Relaxed structures: PbSnF2Cl2

In PbSnF2Cl2, every Cl atom was replaced by Br or I. Each began in the structure of PbSnF2Cl2, and the atoms and the lattice relaxed within its symmetry.

PbSnF2Cl2 (P4mm), unstable to distortion according to a learned potential, relaxed in LDA (VASP):
{"group": "P4mm", "cell": {"a": 3.974, "c": 7.079}, "sites": [["Cl", "1a", 0, 0, 0.3545], ["Cl", "1b", 0.5, 0.5, 0.6503], ["F", "2c", 0, 0.5, 0.0052], ["Pb", "1a", 0, 0, 0.7855], ["Sn", "1b", 0.5, 0.5, 0.1993]]}

PbSnF2Br2 (P4mm), unstable to distortion according to a learned potential, relaxed in LDA (VASP):
{"group": "P4mm", "cell": {"a": 4.058, "c": 7.41}, "sites": [["Br", "1a", 0, 0, 0.3537], ["Br", "1b", 0.5, 0.5, 0.6478], ["F", "2c", 0, 0.5, 0.0049], ["Pb", "1a", 0, 0, 0.8007], ["Sn", "1b", 0.5, 0.5, 0.1881]]}

PbSnF2I2 (P4mm), unstable to distortion according to a learned potential, relaxed in LDA (VASP):
{"group": "P4mm", "cell": {"a": 4.092, "c": 8.682}, "sites": [["F", "2c", 0, 0.5, 0.004], ["I", "1a", 0, 0, 0.3367], ["I", "1b", 0.5, 0.5, 0.6581], ["Pb", "1a", 0, 0, 0.8353], ["Sn", "1b", 0.5, 0.5, 0.1619]]}

PbSnF2Br2 (P4mm), held on the lattice of PbSnF2Cl2, relaxed in r2SCAN (VASP):
{"group": "P4mm", "cell": {"a": 4.062, "c": 7.28}, "sites": [["Br", "1a", 0, 0, 0.3536], ["Br", "1b", 0.5, 0.5, 0.6472], ["F", "2c", 0, 0.5, 0.0052], ["Pb", "1a", 0, 0, 0.7976], ["Sn", "1b", 0.5, 0.5, 0.191]]}

PbSnF2Br2 (P4mm), held on the lattice of PbSnF2Cl2, relaxed in LDA (VASP):
{"group": "P4mm", "cell": {"a": 3.974, "c": 7.079}, "sites": [["Br", "1a", 0, 0, 0.3557], ["Br", "1b", 0.5, 0.5, 0.6419], ["F", "2c", 0, 0.5, 0.0052], ["Pb", "1a", 0, 0, 0.7959], ["Sn", "1b", 0.5, 0.5, 0.1959]]}
